Relaxed structures: KLiTa2O6

One point defect at a time was put into KLiTa2O6: O vacancy (site 3 of 4); H interstitial. The perfect cell has 30 atoms. Its lattice was held, and the atoms relaxed.

A neutral O vacancy (site 3 of 4) in KLiTa2O6 (Pmm2), 30-atom cell, spin-polarized, relaxed in PBEsol (VASP):
29
Lattice="3.9711 0 3.9847 0 7.938 0 -7.9422 0 3.9847" pbc="T T T"
Ta 0.003 5.969 0.051
Ta -0.001 2 0.17
O -0.01 4.011 0.245
O -0.009 7.915 0.334
O -3.976 2.037 2.174
O 0.003 2.026 2.187
K -1.991 3.916 2.189
K 1.987 3.912 2.179
O -4.049 5.87 2.219
Ta -3.977 1.988 4.14
Ta 0.002 2.003 4.135
O 0.008 4.012 4.113
O -1.962 6.027 4.083
O -5.962 1.925 4.203
O -1.986 1.93 4.177
O 1.985 1.929 4.196
O -3.982 3.978 4.19
Ta -3.99 5.946 4.188
O 2.001 6.03 4.241
O -3.977 7.925 4.232
O 0.008 7.92 4.21
Ta -0.02 5.962 4.344
O -5.976 6.026 4.363
Li -2 0.026 4.492
Li -5.962 0.035 4.743
Li 1.994 0.035 4.655
O -3.974 2.018 6.19
K -1.991 3.877 6.16
O -3.82 5.907 6.173

A neutral H interstitial in KLiTa2O6 (Pmm2), 30-atom cell, relaxed in PBEsol (VASP):
31
Lattice="3.9711 0 3.9847 0 7.938 0 -7.9422 0 3.9847" pbc="T T T"
O -0.031 3.987 0.147
Ta -0.029 1.973 0.164
O -0.026 7.922 0.291
Ta -0.028 5.918 0.358
O -0.023 2.048 2.203
O -4.005 2.051 2.221
K -2.016 3.913 2.199
K 1.976 3.941 2.21
O -4.031 5.886 2.199
O 0.002 5.883 2.248
Ta -4.002 1.983 4.148
Ta -0.028 1.992 4.145
Ta -4.004 5.928 4.072
O -5.987 1.926 4.218
O -2.016 1.922 4.211
O 1.958 1.918 4.228
O -0.027 3.971 4.204
Ta -0.027 5.94 4.203
O -5.984 6.001 4.234
O -2.022 6.009 4.192
O -4.003 7.925 4.241
O -4 3.991 4.275
O 1.962 6.008 4.276
O -0.028 7.93 4.259
Li -5.989 0.007 4.542
Li -2.002 0.004 4.497
Li 1.944 0.012 4.64
O -4.002 1.972 6.196
K -2.034 3.943 6.17
O -3.999 6.158 6.217
H -3.998 7.146 6.222
